Y2CuGa3 (Cm)

Y2CuGa3 was built from Y2PtGa3 (Cm) by replacing Pt by Cu.

We optimised the atoms and lattice with plane-wave PBEsol, keeping the symmetry. For comparison we relaxed it with the machine-learned potential PET-OMAD-S.

Computing times, on virtual CPUs of a shared AMD EPYC server
Method | k-points | One run
PBEsol | 11×11×8 | 2.6 min on 1 CPU
r2SCAN | 11×11×8 | 2.3 min on 1 CPU
HSE06 | 9×9×7 | 71 s on 8 CPUs
PET-OMAD-S | n/a | under 1 s on 1 CPU
One run is the wall time to compute the 6-atom cell from scratch, at fixed geometry with those k-points, plus any analysis of its bands, orbitals and charges, which differs between methods.

The plasma energy is the unscreened one, from the bands' slopes on the Fermi surface, which was sampled on a fine grid of its own, and not on the k-mesh. It is not the plasmon's energy, which is shifted by transitions between bands. Among metals that have been measured, Drude fits to optical data mostly come within 10% of such values for simple and noble metals. They are up to about 40% lower for transition metals and their compounds, and lower still for strongly correlated ones. The mean over directions is a root mean square. The resistivity is only the part that phonons cause in a perfect, ordered crystal, by the Boltzmann equation with harmonic phonons and no thermal expansion. In tests, half of 74 compounds measured 1.1 to 2 times r2SCAN's value, or 1.2 to 2.1 times PBEsol's, in part from their defects. A quarter measured more, carbides often several times as much, and a few about a third less than was computed. The mean over directions is the inverse of the mean conductivity, and is near a polycrystal's value.

The crystal is monoclinic (Cm). Its primitive cell in fractional coordinates:
a, b, c = 5.539, 5.539, 7.063 Å; α, β, γ = 129.16°, 129.16°, 46.03°
Ga 0.6207 0.6207 0.8101
Ga 0.3058 0.3058 0.0151
Ga 0.2872 0.2872 0.5732
Y 0.9904 0.9904 0.9834
Y 0.9219 0.9219 0.4129
Cu 0.6282 0.6282 0.4243

Property | Method and value
Formation energy (eV/atom) | PBEsol gives −0.647, PET-OMAD-S gives −0.656
Volume per atom (Å³) | PBEsol gives 18.91, PET-OMAD-S gives 18.90
Resistivity from phonons at 300 K (mean over directions), in μΩ cm | PBEsol gives 59.3
Drude plasma energy (mean over directions), in eV | PBEsol gives 3.39

It has no band gap in PBEsol, and the states at the Fermi level are mainly Y d and Ga p. It has none in HSE06 either.

At 0 K, PBEsol finds no imaginary vibration in a supercell of 192 atoms. r2SCAN in a DFT program relaxes the crystal into a higher symmetry, or very nearly so.